Relaxed structures: BiSb3Te6

In BiSb3Te6, every Te atom was replaced by S or Se. Each began in the structure of BiSb3Te6, and the atoms and the lattice relaxed within its symmetry.

BiSb3Te6 (Cm), relaxed in rVV10 (our DFT code):
{"group": "Cm", "cell": {"a": 22.567, "b": 4.381, "c": 7.597, "beta": 109.62}, "sites": [["Bi", "2a", 0.0945, 0, 0.4268], ["Sb", "2a", 0.0972, 0.5, 0.9325], ["Sb", "2a", 0.4016, 0.5, 0.5679], ["Sb", "2a", 0.4061, 0, 0.0733], ["Te", "2a", 0.1782, 0, 0.8519], ["Te", "2a", 0.1789, 0.5, 0.3373], ["Te", "2a", 0.3224, 0, 0.658], ["Te", "2a", 0.3238, 0.5, 0.1556], ["Te", "2a", 0.4978, 0, 0.5003], ["Te", "2a", 0.4994, 0.5, 0.9964]]}

BiSb3Te6 (Cm), relaxed in SCAN+rVV10 (VASP):
{"group": "Cm", "cell": {"a": 22.434, "b": 4.285, "c": 7.434, "beta": 109.35}, "sites": [["Bi", "2a", 0.0938, 0, 0.4271], ["Sb", "2a", 0.0941, 0.5, 0.9292], ["Sb", "2a", 0.4043, 0.5, 0.5702], ["Sb", "2a", 0.4075, 0, 0.0739], ["Te", "2a", 0.1755, 0, 0.8507], ["Te", "2a", 0.1768, 0.5, 0.3346], ["Te", "2a", 0.3249, 0, 0.6599], ["Te", "2a", 0.3259, 0.5, 0.1574], ["Te", "2a", 0.498, 0, 0.5011], ["Te", "2a", 0.4992, 0.5, 0.9959]]}

BiSb3Te6 (Cm), relaxed in HSE06+D3(BJ) (our DFT code):
{"group": "Cm", "cell": {"a": 21.831, "b": 4.201, "c": 7.287, "beta": 109.46}, "sites": [["Bi", "2a", 0.0944, 0, 0.4267], ["Sb", "2a", 0.0971, 0.5, 0.9326], ["Sb", "2a", 0.4015, 0.5, 0.5676], ["Sb", "2a", 0.4064, 0, 0.0733], ["Te", "2a", 0.1794, 0, 0.8541], ["Te", "2a", 0.1804, 0.5, 0.3382], ["Te", "2a", 0.3212, 0, 0.6574], ["Te", "2a", 0.3229, 0.5, 0.1537], ["Te", "2a", 0.4974, 0, 0.5016], ["Te", "2a", 0.4993, 0.5, 0.9948]]}

BiSb3Te6 (Cm), relaxed in LDA (SIESTA):
{"group": "Cm", "cell": {"a": 21.777, "b": 4.241, "c": 7.356, "beta": 109.72}, "sites": [["Bi", "2a", 0.096, 0, 0.4287], ["Sb", "2a", 0.0967, 0.5, 0.931], ["Sb", "2a", 0.4016, 0.5, 0.5685], ["Sb", "2a", 0.4052, 0, 0.0718], ["Te", "2a", 0.1817, 0, 0.8562], ["Te", "2a", 0.1829, 0.5, 0.3409], ["Te", "2a", 0.3187, 0, 0.6552], ["Te", "2a", 0.3201, 0.5, 0.1509], ["Te", "2a", 0.4978, 0, 0.5017], ["Te", "2a", 0.4993, 0.5, 0.9951]]}

BiSb3S6 (Cm), relaxed in rVV10 (our DFT code):
{"group": "Cm", "cell": {"a": 20.125, "b": 3.975, "c": 7.055, "beta": 110.4}, "sites": [["Bi", "2a", 0.0954, 0, 0.4198], ["S", "2a", 0.1754, 0.5, 0.3149], ["S", "2a", 0.1758, 0, 0.8557], ["S", "2a", 0.3225, 0, 0.6452], ["S", "2a", 0.3288, 0.5, 0.1778], ["S", "2a", 0.4977, 0, 0.4787], ["S", "2a", 0.4997, 0.5, 0.0144], ["Sb", "2a", 0.1026, 0.5, 0.9373], ["Sb", "2a", 0.3942, 0.5, 0.5656], ["Sb", "2a", 0.408, 0, 0.0906]]}

BiSb3S6 (Cm), relaxed in SCAN+rVV10 (VASP):
{"group": "Cm", "cell": {"a": 20.172, "b": 3.899, "c": 6.924, "beta": 110.02}, "sites": [["Bi", "2a", 0.094, 0, 0.7693], ["S", "2a", 0.0003, 0, 0.9876], ["S", "2a", 0.1725, 0.5, 0.0319], ["S", "2a", 0.1727, 0, 0.4905], ["S", "2a", 0.325, 0, 0.0046], ["S", "2a", 0.332, 0.5, 0.4843], ["S", "2a", 0.4973, 0, 0.5144], ["Sb", "2a", 0.0997, 0.5, 0.2646], ["Sb", "2a", 0.3965, 0.5, 0.225], ["Sb", "2a", 0.4102, 0, 0.7278]]}

BiSb3S6 (Cm), relaxed in LDA (SIESTA):
{"group": "Cm", "cell": {"a": 19.351, "b": 3.89, "c": 6.753, "beta": 110.41}, "sites": [["Bi", "2a", 0.4016, 0.5, 0.2342], ["S", "2a", 0.001, 0, 0.0019], ["S", "2a", 0.0025, 0.5, 0.5008], ["S", "2a", 0.1773, 0, 0.5118], ["S", "2a", 0.1788, 0.5, 0.0111], ["S", "2a", 0.3195, 0, 0.9709], ["S", "2a", 0.3205, 0.5, 0.5014], ["Sb", "2a", 0.0971, 0.5, 0.2647], ["Sb", "2a", 0.1007, 0, 0.767], ["Sb", "2a", 0.4011, 0, 0.7364]]}

BiSb3Se6 (Cm), relaxed in rVV10 (our DFT code):
{"group": "Cm", "cell": {"a": 21.046, "b": 4.134, "c": 7.174, "beta": 109.88}, "sites": [["Bi", "2a", 0.0953, 0, 0.4274], ["Sb", "2a", 0.0998, 0.5, 0.9362], ["Sb", "2a", 0.3991, 0.5, 0.5648], ["Sb", "2a", 0.4053, 0, 0.0737], ["Se", "2a", 0.1781, 0, 0.8542], ["Se", "2a", 0.1782, 0.5, 0.3338], ["Se", "2a", 0.3226, 0, 0.6557], ["Se", "2a", 0.3245, 0.5, 0.1583], ["Se", "2a", 0.4978, 0, 0.4969], ["Se", "2a", 0.4995, 0.5, 0.999]]}

BiSb3Se6 (Cm), relaxed in SCAN+rVV10 (VASP):
{"group": "Cm", "cell": {"a": 21.006, "b": 4.049, "c": 7.028, "beta": 109.49}, "sites": [["Bi", "2a", 0.0942, 0, 0.4263], ["Sb", "2a", 0.0972, 0.5, 0.9334], ["Sb", "2a", 0.4013, 0.5, 0.5673], ["Sb", "2a", 0.4069, 0, 0.0755], ["Se", "2a", 0.1751, 0, 0.8514], ["Se", "2a", 0.1757, 0.5, 0.3306], ["Se", "2a", 0.3253, 0, 0.6583], ["Se", "2a", 0.327, 0.5, 0.1611], ["Se", "2a", 0.4978, 0, 0.4978], ["Se", "2a", 0.4994, 0.5, 0.9983]]}

BiSb3Se6 (Cm), relaxed in r2SCAN+D3(BJ) (our DFT code):
{"group": "Cm", "cell": {"a": 21.01, "b": 4.041, "c": 7.042, "beta": 109.46}, "sites": [["Bi", "2a", 0.0923, 0, 0.4227], ["Sb", "2a", 0.0996, 0.5, 0.9367], ["Sb", "2a", 0.3986, 0.5, 0.5651], ["Sb", "2a", 0.4091, 0, 0.0812], ["Se", "2a", 0.1748, 0.5, 0.3271], ["Se", "2a", 0.1751, 0, 0.8518], ["Se", "2a", 0.325, 0, 0.6561], ["Se", "2a", 0.3284, 0.5, 0.1648], ["Se", "2a", 0.4972, 0, 0.493], ["Se", "2a", 0.4998, 0.5, 0.0014]]}

BiSb3Se6 (Cm), relaxed in HSE06+D3(BJ) (our DFT code):
{"group": "Cm", "cell": {"a": 20.517, "b": 3.984, "c": 6.922, "beta": 109.71}, "sites": [["Bi", "2a", 0.0943, 0, 0.4256], ["Sb", "2a", 0.0998, 0.5, 0.9361], ["Sb", "2a", 0.3989, 0.5, 0.5655], ["Sb", "2a", 0.4066, 0, 0.0766], ["Se", "2a", 0.178, 0, 0.8552], ["Se", "2a", 0.178, 0.5, 0.3319], ["Se", "2a", 0.3225, 0, 0.6549], ["Se", "2a", 0.3252, 0.5, 0.1593], ["Se", "2a", 0.4971, 0, 0.4963], ["Se", "2a", 0.4996, 0.5, 0.9986]]}

BiSb3Se6 (Cm), relaxed in LDA (SIESTA):
{"group": "Cm", "cell": {"a": 20.277, "b": 4.025, "c": 6.978, "beta": 110.12}, "sites": [["Bi", "2a", 0.4021, 0.5, 0.2352], ["Sb", "2a", 0.0967, 0.5, 0.2633], ["Sb", "2a", 0.1001, 0, 0.7664], ["Sb", "2a", 0.4015, 0, 0.7363], ["Se", "2a", 0.0008, 0, 0.9986], ["Se", "2a", 0.0021, 0.5, 0.5041], ["Se", "2a", 0.1797, 0, 0.5114], ["Se", "2a", 0.1809, 0.5, 0.0158], ["Se", "2a", 0.3175, 0, 0.9731], ["Se", "2a", 0.3185, 0.5, 0.4959]]}
